Relaxed structures: ZrFeGa5

One point defect at a time was put into ZrFeGa5: Fe vacancy; Ga vacancy (12-fold site). The perfect cell has 28 atoms. Its lattice was held, and the atoms relaxed.

ZrFeGa5 (P4/mmm), relaxed in r2SCAN+rVV10:
{"group": "P4/mmm", "cell": {"a": 4.067, "c": 6.667}, "sites": [["Fe", "1b", 0, 0, 0.5], ["Ga", "1c", 0.5, 0.5, 0], ["Ga", "4i", 0, 0.5, 0.3086], ["Zr", "1a", 0, 0, 0]]}

A neutral Fe vacancy in ZrFeGa5 (P4/mmm), 28-atom cell, relaxed in r2SCAN:
{"group": "I4/mmm", "cell": {"a": 8.163, "c": 13.374}, "sites": [["Fe", "2b", 0, 0, 0.5], ["Fe", "4c", 0, 0.5, 0], ["Ga", "8f", 0.25, 0.25, 0.25], ["Ga", "16n", 0, 0.2451, 0.0956], ["Ga", "16n", 0, 0.2509, 0.4033], ["Zr", "4d", 0, 0.5, 0.25], ["Zr", "4e", 0, 0, 0.248]]}

A neutral Fe vacancy in ZrFeGa5 (P4/mmm), 28-atom cell, relaxed in PBEsol:
{"group": "I4/mmm", "cell": {"a": 8.12, "c": 13.32}, "sites": [["Fe", "2b", 0, 0, 0.5], ["Fe", "4c", 0, 0.5, 0], ["Ga", "8f", 0.25, 0.25, 0.25], ["Ga", "16n", 0, 0.2444, 0.0959], ["Ga", "16n", 0, 0.251, 0.4027], ["Zr", "4d", 0, 0.5, 0.25], ["Zr", "4e", 0, 0, 0.2485]]}

A neutral Fe vacancy in ZrFeGa5 (P4/mmm), 28-atom cell, relaxed in r2SCAN+rVV10:
{"group": "I4/mmm", "cell": {"a": 8.134, "c": 13.335}, "sites": [["Fe", "2b", 0, 0, 0.5], ["Fe", "4c", 0, 0.5, 0], ["Ga", "8f", 0.25, 0.25, 0.25], ["Ga", "16n", 0, 0.2447, 0.0955], ["Ga", "16n", 0, 0.2509, 0.4032], ["Zr", "4d", 0, 0.5, 0.25], ["Zr", "4e", 0, 0, 0.2483]]}

A neutral Ga vacancy (12-fold site) in ZrFeGa5 (P4/mmm), 28-atom cell, relaxed in r2SCAN:
{"group": "I4/mmm", "cell": {"a": 8.163, "c": 13.374}, "sites": [["Fe", "8f", 0.25, 0.25, 0.25], ["Ga", "2a", 0, 0, 0], ["Ga", "4c", 0, 0.5, 0], ["Ga", "16n", 0, 0.2429, 0.3498], ["Ga", "16n", 0, 0.2536, 0.1558], ["Zr", "8h", 0.2439, 0.2439, 0]]}

A neutral Ga vacancy (12-fold site) in ZrFeGa5 (P4/mmm), 28-atom cell, relaxed in PBEsol:
{"group": "I4/mmm", "cell": {"a": 8.12, "c": 13.32}, "sites": [["Fe", "8f", 0.25, 0.25, 0.25], ["Ga", "2a", 0, 0, 0], ["Ga", "4c", 0, 0.5, 0], ["Ga", "16n", 0, 0.2424, 0.3507], ["Ga", "16n", 0, 0.2536, 0.155], ["Zr", "8h", 0.2443, 0.2443, 0]]}

A neutral Ga vacancy (12-fold site) in ZrFeGa5 (P4/mmm), 28-atom cell, relaxed in r2SCAN+rVV10:
{"group": "I4/mmm", "cell": {"a": 8.134, "c": 13.335}, "sites": [["Fe", "8f", 0.25, 0.25, 0.25], ["Ga", "2a", 0, 0, 0], ["Ga", "4c", 0, 0.5, 0], ["Ga", "16n", 0, 0.2426, 0.3499], ["Ga", "16n", 0, 0.2537, 0.1556], ["Zr", "8h", 0.2443, 0.2443, 0]]}
